Si3GeN4 (Pm)

This crystal was modelled from CN (Pnnm) by replacing C by Si, then replacing 25% of the Si by Ge in an ordered pattern.

How was it computed?
Structure relaxed by r2SCAN in our DFT code. Relaxed separately: the hybrid HSE06 (VASP) and PBEsol (our DFT code).

Computing times, on virtual CPUs of a shared AMD EPYC server
Method | k-points | One run
r2SCAN (our DFT code) | 5×4×9 | 46 s on 1 CPU
PBEsol (our DFT code) | 5×4×9 | 25 s on 1 CPU
r2SCAN+D3(BJ) (our DFT code) | 5×4×9 | 31 s on 1 CPU
HSE06 (VASP) | 3×2×5 | not given
RPA@r2SCAN (VASP) | n/a | not given
One run is the wall time to compute the 8-atom cell from scratch, at fixed geometry with those k-points, plus any analysis of its bands, orbitals and charges, which differs between methods. Semilocal runs correct the energies, forces and stresses of HSE06 (VASP) for a coarse k-mesh, and a single run's time leaves them out. The RPA's time for a cell covers about twenty starts of its program, on the primitive cell and several k-meshes, which count as one run.

The HSE06 k-mesh is coarse, which can put its gap about 0.05 eV off.

Where are the atoms?
data_Si3GeN4
_symmetry_space_group_name_H-M 'Pm'
_symmetry_Int_Tables_number 6
_cell_length_a 4.814
_cell_length_b 2.927
_cell_length_c 7.355
_cell_angle_alpha 90
_cell_angle_beta 90.16
_cell_angle_gamma 90
loop_
_atom_site_label
_atom_site_fract_x
_atom_site_fract_y
_atom_site_fract_z
Ge1 0.958 0 0.1504
Si1 0.0496 0 0.8288
Si2 0.4572 0.5 0.3453
Si3 0.5493 0.5 0.6599
N1 0.7251 0 0.7251
N2 0.2768 0 0.2985
N3 0.2265 0.5 0.7739
N4 0.7576 0.5 0.2181

What does the calculation predict?
Band gap (eV): r2SCAN gives 1.81, HSE06 gives 2.43, PBEsol gives 1.30
Formation energy (eV/atom): r2SCAN gives −0.740, HSE06 gives −0.721, PBEsol gives −0.709
Volume per atom (Å³): r2SCAN gives 12.95, HSE06 gives 12.92, PBEsol gives 13.03
Mean static permittivity: r2SCAN gives 8.2, PBEsol gives 9.0

In r2SCAN the gap is indirect; the valence edge is mainly N p; the conduction edge is mainly Si p and N s. Local-orbital LDA in the program CP2K disagrees on the formation energy, giving −0.944 eV/atom. Hartree-Fock in the program VASP has no result, as it failed a test of convergence. The cohesive energies that follow leave out zero-point motion and spin-orbit coupling. Auxiliary-field quantum Monte Carlo (AFQMC, in our DFT code with VASP) gives a cohesive energy of 5.45 ± 0.07 eV/atom at the r2SCAN geometry, while PBEsol gives 5.79, r2SCAN gives 5.35, Hartree-Fock gives 3.26 and the RPA on Hartree-Fock's orbitals gives 4.99.

What is known of its stability?
At 0 K, r2SCAN finds no imaginary vibration at the zone centre. Its r2SCAN energy of mixing from SiN and GeN in the Pnnm structure is +4 meV/atom. The RPA's numerical error is about 5 meV per atom in a crystal with a clear gap and 15 in one without, or at times three times that, so it doesn't resolve smaller differences. In RPA@r2SCAN (VASP), at the r2SCAN geometry, this crystal's formation energy from the elements is −0.680 eV/atom, and its energy of mixing from SiN and GeN in the Pnnm structure is 2.8 meV/atom.